Relaxed structures: InGaN2

In InGaN2, every In atom was replaced by Al, Sc or Bi. Each began in the structure of InGaN2, and the atoms and the lattice relaxed within its symmetry.

BiGaN2 (P3m1), unstable to distortion according to a learned potential, relaxed in PBEsol (ABINIT):
{"group": "P3m1", "cell": {"a": 3.333, "c": 6.542}, "sites": [["Bi", "1c", "2/3", "1/3", 0.9921], ["Ga", "1a", 0, 0, 0.5012], ["N", "1a", 0, 0, 0.8139], ["N", "1c", "2/3", "1/3", 0.4427]]}

BiGaN2 (P3m1), held on the lattice of InGaN2, relaxed in PBEsol (ABINIT):
{"group": "P3m1", "cell": {"a": 3.357, "c": 5.503}, "sites": [["Bi", "1c", "2/3", "1/3", 0.0032], ["Ga", "1a", 0, 0, 0.4853], ["N", "1a", 0, 0, 0.8218], ["N", "1c", "2/3", "1/3", 0.4397]]}
